Relaxed structures: MgHg5SeTe5

A uniaxial stress strained MgHg5SeTe5 along [1-100]. Positive strain is tensile. Indices refer to the conventional cell of the ordered crystal (P3m1). The atoms and the rest of the lattice relaxed, so that the only stress is the imposed one.

MgHg5SeTe5 (P3m1), relaxed in LDA (Quantum ESPRESSO):
{"group": "P3m1", "cell": {"a": 4.513, "c": 21.961}, "sites": [["Hg", "1a", 0, 0, 0.5818], ["Hg", "1b", "1/3", "2/3", 0.2386], ["Hg", "1b", "1/3", "2/3", 0.7533], ["Hg", "1c", "2/3", "1/3", 0.4104], ["Hg", "1c", "2/3", "1/3", 0.9242], ["Mg", "1a", 0, 0, 0.0943], ["Se", "1b", "1/3", "2/3", 0.1177], ["Te", "1a", 0, 0, 0.4548], ["Te", "1a", 0, 0, 0.9681], ["Te", "1b", "1/3", "2/3", 0.6262], ["Te", "1c", "2/3", "1/3", 0.2834], ["Te", "1c", "2/3", "1/3", 0.7973]]}

MgHg5SeTe5 (P3m1), relaxed in MS1 (VASP):
{"group": "P3m1", "cell": {"a": 4.558, "c": 22.246}, "sites": [["Hg", "1a", 0, 0, 0.582], ["Hg", "1b", "1/3", "2/3", 0.2413], ["Hg", "1b", "1/3", "2/3", 0.7526], ["Hg", "1c", "2/3", "1/3", 0.4116], ["Hg", "1c", "2/3", "1/3", 0.9226], ["Mg", "1a", 0, 0, 0.0929], ["Se", "1b", "1/3", "2/3", 0.1194], ["Te", "1a", 0, 0, 0.4553], ["Te", "1a", 0, 0, 0.9656], ["Te", "1b", "1/3", "2/3", 0.6258], ["Te", "1c", "2/3", "1/3", 0.2848], ["Te", "1c", "2/3", "1/3", 0.796]]}

MgHg5SeTe5 (P3m1), relaxed in LAK (VASP):
{"group": "P3m1", "cell": {"a": 4.672, "c": 22.892}, "sites": [["Hg", "1a", 0, 0, 0.5818], ["Hg", "1b", "1/3", "2/3", 0.2388], ["Hg", "1b", "1/3", "2/3", 0.7534], ["Hg", "1c", "2/3", "1/3", 0.4103], ["Hg", "1c", "2/3", "1/3", 0.9247], ["Mg", "1a", 0, 0, 0.0927], ["Se", "1b", "1/3", "2/3", 0.1174], ["Te", "1a", 0, 0, 0.4548], ["Te", "1a", 0, 0, 0.9688], ["Te", "1b", "1/3", "2/3", 0.6264], ["Te", "1c", "2/3", "1/3", 0.2831], ["Te", "1c", "2/3", "1/3", 0.7978]]}

MgHg5SeTe5 (P3m1), -0.75% uniaxial strain along [1-100], relaxed in r2SCAN (VASP):
{"group": "Cm", "cell": {"a": 7.883, "b": 4.606, "c": 22.461, "beta": 90.32}, "sites": [["Hg", "2a", 0.166, 0.5, 0.4185], ["Hg", "2a", 0.3325, 0, 0.0762], ["Hg", "2a", 0.3327, 0, 0.5896], ["Hg", "2a", 0.4992, 0.5, 0.2471], ["Hg", "2a", 0.4994, 0.5, 0.7609], ["Mg", "2a", 0.1665, 0.5, 0.9066], ["Se", "2a", 0.0006, 0, 0.8817], ["Te", "2a", 0.0007, 0, 0.3737], ["Te", "2a", 0.1671, 0.5, 0.0318], ["Te", "2a", 0.1674, 0.5, 0.545], ["Te", "2a", 0.3339, 0, 0.2026], ["Te", "2a", 0.334, 0, 0.7162]]}

MgHg5SeTe5 (P3m1), -0.75% uniaxial strain along [1-100], relaxed in PBEsol (VASP):
{"group": "Cm", "cell": {"a": 7.83, "b": 4.575, "c": 22.225, "beta": 90.32}, "sites": [["Hg", "2a", 0.1659, 0.5, 0.4183], ["Hg", "2a", 0.3326, 0, 0.0764], ["Hg", "2a", 0.3327, 0, 0.5894], ["Hg", "2a", 0.4992, 0.5, 0.2471], ["Hg", "2a", 0.4994, 0.5, 0.7607], ["Mg", "2a", 0.1664, 0.5, 0.9062], ["Se", "2a", 0.0006, 0, 0.8816], ["Te", "2a", 0.0006, 0, 0.3739], ["Te", "2a", 0.1671, 0.5, 0.0324], ["Te", "2a", 0.1674, 0.5, 0.545], ["Te", "2a", 0.3339, 0, 0.2029], ["Te", "2a", 0.3341, 0, 0.7161]]}

MgHg5SeTe5 (P3m1), -0.75% uniaxial strain along [1-100], relaxed in LAK (VASP):
{"group": "Cm", "cell": {"a": 8.031, "b": 4.69, "c": 22.921, "beta": 90.32}, "sites": [["Hg", "2a", 0.1664, 0.5, 0.4183], ["Hg", "2a", 0.3327, 0, 0.0754], ["Hg", "2a", 0.3332, 0, 0.5898], ["Hg", "2a", 0.4994, 0.5, 0.2467], ["Hg", "2a", 0.4995, 0.5, 0.7613], ["Mg", "2a", 0.1659, 0.5, 0.9073], ["Se", "2a", 0.4996, 0.5, 0.8826], ["Te", "2a", 0.0009, 0, 0.3735], ["Te", "2a", 0.167, 0.5, 0.0311], ["Te", "2a", 0.1676, 0.5, 0.5451], ["Te", "2a", 0.3339, 0, 0.7168], ["Te", "2a", 0.3339, 0, 0.202]]}

MgHg5SeTe5 (P3m1), -1.5% uniaxial strain along [1-100], relaxed in r2SCAN (VASP):
{"group": "Cm", "cell": {"a": 7.824, "b": 4.623, "c": 22.494, "beta": 90.64}, "sites": [["Hg", "2a", 0.1654, 0.5, 0.4186], ["Hg", "2a", 0.3316, 0, 0.0764], ["Hg", "2a", 0.3323, 0, 0.5898], ["Hg", "2a", 0.4986, 0.5, 0.2472], ["Hg", "2a", 0.4989, 0.5, 0.761], ["Mg", "2a", 0.1664, 0.5, 0.9067], ["Se", "2a", 0.0011, 0, 0.8816], ["Te", "2a", 0.0013, 0, 0.3736], ["Te", "2a", 0.1673, 0.5, 0.0317], ["Te", "2a", 0.1681, 0.5, 0.5449], ["Te", "2a", 0.3344, 0, 0.2025], ["Te", "2a", 0.3347, 0, 0.7161]]}

MgHg5SeTe5 (P3m1), -1.5% uniaxial strain along [1-100], relaxed in PBEsol (VASP):
{"group": "Cm", "cell": {"a": 7.771, "b": 4.592, "c": 22.259, "beta": 90.65}, "sites": [["Hg", "2a", 0.1654, 0.5, 0.4185], ["Hg", "2a", 0.3318, 0, 0.0765], ["Hg", "2a", 0.3322, 0, 0.5895], ["Hg", "2a", 0.4986, 0.5, 0.2472], ["Hg", "2a", 0.4989, 0.5, 0.7608], ["Mg", "2a", 0.1663, 0.5, 0.9062], ["Se", "2a", 0.0013, 0, 0.8815], ["Te", "2a", 0.0012, 0, 0.3737], ["Te", "2a", 0.1674, 0.5, 0.0323], ["Te", "2a", 0.168, 0.5, 0.5449], ["Te", "2a", 0.3344, 0, 0.2028], ["Te", "2a", 0.3346, 0, 0.716]]}

MgHg5SeTe5 (P3m1), -1.5% uniaxial strain along [1-100], relaxed in LAK (VASP):
{"group": "Cm", "cell": {"a": 7.971, "b": 4.706, "c": 22.954, "beta": 90.64}, "sites": [["Hg", "2a", 0.1665, 0.5, 0.4185], ["Hg", "2a", 0.3305, 0, 0.0755], ["Hg", "2a", 0.3333, 0, 0.59], ["Hg", "2a", 0.4991, 0.5, 0.2469], ["Hg", "2a", 0.4992, 0.5, 0.7614], ["Mg", "2a", 0.1657, 0.5, 0.9074], ["Se", "2a", 0.4998, 0.5, 0.8825], ["Te", "2a", 0.002, 0, 0.3734], ["Te", "2a", 0.1661, 0.5, 0.0309], ["Te", "2a", 0.1687, 0.5, 0.545], ["Te", "2a", 0.3345, 0, 0.2019], ["Te", "2a", 0.3346, 0, 0.7167]]}

MgHg5SeTe5 (P3m1), -2.25% uniaxial strain along [1-100], relaxed in r2SCAN (VASP):
{"group": "Cm", "cell": {"a": 7.764, "b": 4.64, "c": 22.528, "beta": 90.99}, "sites": [["Hg", "2a", 0.1649, 0.5, 0.4188], ["Hg", "2a", 0.3305, 0, 0.0765], ["Hg", "2a", 0.3317, 0, 0.5899], ["Hg", "2a", 0.498, 0.5, 0.2474], ["Hg", "2a", 0.4983, 0.5, 0.7612], ["Mg", "2a", 0.1664, 0.5, 0.9067], ["Se", "2a", 0.0019, 0, 0.8814], ["Te", "2a", 0.0018, 0, 0.3735], ["Te", "2a", 0.1674, 0.5, 0.0315], ["Te", "2a", 0.1687, 0.5, 0.5447], ["Te", "2a", 0.335, 0, 0.2024], ["Te", "2a", 0.3352, 0, 0.716]]}

MgHg5SeTe5 (P3m1), -2.25% uniaxial strain along [1-100], relaxed in PBEsol (VASP):
{"group": "Cm", "cell": {"a": 7.712, "b": 4.608, "c": 22.294, "beta": 90.98}, "sites": [["Hg", "2a", 0.1649, 0.5, 0.4186], ["Hg", "2a", 0.3311, 0, 0.0767], ["Hg", "2a", 0.3318, 0, 0.5897], ["Hg", "2a", 0.4981, 0.5, 0.2474], ["Hg", "2a", 0.4984, 0.5, 0.7609], ["Mg", "2a", 0.1659, 0.5, 0.9063], ["Se", "2a", 0.0018, 0, 0.8814], ["Te", "2a", 0.0017, 0, 0.3736], ["Te", "2a", 0.1678, 0.5, 0.0321], ["Te", "2a", 0.1685, 0.5, 0.5448], ["Te", "2a", 0.3349, 0, 0.2027], ["Te", "2a", 0.3351, 0, 0.7159]]}

MgHg5SeTe5 (P3m1), -2.25% uniaxial strain along [1-100], relaxed in LDA (Quantum ESPRESSO):
{"group": "Cm", "cell": {"a": 7.642, "b": 4.568, "c": 22.062, "beta": 91.06}, "sites": [["Hg", "2a", 0.1647, 0.5, 0.4187], ["Hg", "2a", 0.3305, 0, 0.0762], ["Hg", "2a", 0.3317, 0, 0.59], ["Hg", "2a", 0.4979, 0.5, 0.2472], ["Hg", "2a", 0.4985, 0.5, 0.7617], ["Mg", "2a", 0.1664, 0.5, 0.9059], ["Se", "2a", 0.0024, 0, 0.8819], ["Te", "2a", 0.0017, 0, 0.3735], ["Te", "2a", 0.1674, 0.5, 0.0315], ["Te", "2a", 0.1686, 0.5, 0.5449], ["Te", "2a", 0.3348, 0, 0.2023], ["Te", "2a", 0.3353, 0, 0.7162]]}

MgHg5SeTe5 (P3m1), -2.25% uniaxial strain along [1-100], relaxed in MS1 (VASP):
{"group": "Cm", "cell": {"a": 7.717, "b": 4.608, "c": 22.338, "beta": 90.95}, "sites": [["Hg", "2a", 0.1647, 0.5, 0.4184], ["Hg", "2a", 0.3311, 0, 0.0778], ["Hg", "2a", 0.3315, 0, 0.5888], ["Hg", "2a", 0.4979, 0.5, 0.759], ["Hg", "2a", 0.498, 0.5, 0.2479], ["Mg", "2a", 0.167, 0.5, 0.9072], ["Se", "2a", 0.0025, 0, 0.8802], ["Te", "2a", 0.0015, 0, 0.3739], ["Te", "2a", 0.1678, 0.5, 0.034], ["Te", "2a", 0.1683, 0.5, 0.5444], ["Te", "2a", 0.3348, 0, 0.2036], ["Te", "2a", 0.3349, 0, 0.7148]]}

MgHg5SeTe5 (P3m1), -2.25% uniaxial strain along [1-100], relaxed in LAK (VASP):
{"group": "Cm", "cell": {"a": 7.91, "b": 4.723, "c": 22.988, "beta": 90.99}, "sites": [["Hg", "2a", 0.1679, 0.5, 0.4185], ["Hg", "2a", 0.3257, 0, 0.0757], ["Hg", "2a", 0.3342, 0, 0.59], ["Hg", "2a", 0.4993, 0.5, 0.7615], ["Hg", "2a", 0.4994, 0.5, 0.247], ["Mg", "2a", 0.1649, 0.5, 0.9074], ["Se", "2a", 0.4996, 0.5, 0.8824], ["Te", "2a", 0.0041, 0, 0.3733], ["Te", "2a", 0.1632, 0.5, 0.0308], ["Te", "2a", 0.1706, 0.5, 0.5449], ["Te", "2a", 0.3354, 0, 0.2019], ["Te", "2a", 0.3358, 0, 0.7165]]}

MgHg5SeTe5 (P3m1), -2.25% uniaxial strain along [1-100], other dimensions held, relaxed in r2SCAN (VASP):
{"group": "Cm", "cell": {"a": 7.764, "b": 4.586, "c": 22.434, "beta": 90.0}, "sites": [["Hg", "2a", 0.1647, 0.5, 0.5811], ["Hg", "2a", 0.331, 0, 0.9236], ["Hg", "2a", 0.3314, 0, 0.4098], ["Hg", "2a", 0.4978, 0.5, 0.7526], ["Hg", "2a", 0.4983, 0.5, 0.2385], ["Mg", "2a", 0.1665, 0.5, 0.0935], ["Se", "2a", 0.0019, 0, 0.1183], ["Te", "2a", 0.0018, 0, 0.6267], ["Te", "2a", 0.1679, 0.5, 0.9689], ["Te", "2a", 0.1685, 0.5, 0.4553], ["Te", "2a", 0.3349, 0, 0.7979], ["Te", "2a", 0.3353, 0, 0.2839]]}

MgHg5SeTe5 (P3m1), -2.25% uniaxial strain along [1-100], other dimensions held, relaxed in PBEsol (VASP):
{"group": "Cm", "cell": {"a": 7.712, "b": 4.555, "c": 22.196, "beta": 90.0}, "sites": [["Hg", "2a", 0.1646, 0.5, 0.5812], ["Hg", "2a", 0.3313, 0, 0.41], ["Hg", "2a", 0.3316, 0, 0.9235], ["Hg", "2a", 0.4978, 0.5, 0.7526], ["Hg", "2a", 0.4979, 0.5, 0.2386], ["Mg", "2a", 0.1663, 0.5, 0.0941], ["Se", "2a", 0.002, 0, 0.1182], ["Te", "2a", 0.0017, 0, 0.6265], ["Te", "2a", 0.1684, 0.5, 0.4552], ["Te", "2a", 0.1686, 0.5, 0.9684], ["Te", "2a", 0.3349, 0, 0.7976], ["Te", "2a", 0.3349, 0, 0.284]]}

MgHg5SeTe5 (P3m1), -2.25% uniaxial strain along [1-100], other dimensions held, relaxed in LAK (VASP):
{"group": "Cm", "cell": {"a": 7.91, "b": 4.672, "c": 22.893, "beta": 90.0}, "sites": [["Hg", "2a", 0.0006, 0, 0.2381], ["Hg", "2a", 0.1672, 0.5, 0.5814], ["Hg", "2a", 0.3269, 0, 0.9244], ["Hg", "2a", 0.334, 0, 0.4097], ["Hg", "2a", 0.4948, 0.5, 0.7531], ["Mg", "2a", 0.1669, 0.5, 0.0927], ["Se", "2a", 0.0016, 0, 0.1173], ["Te", "2a", 0.0037, 0, 0.6269], ["Te", "2a", 0.1644, 0.5, 0.9695], ["Te", "2a", 0.1707, 0.5, 0.4552], ["Te", "2a", 0.3321, 0, 0.7984], ["Te", "2a", 0.3372, 0, 0.2833]]}
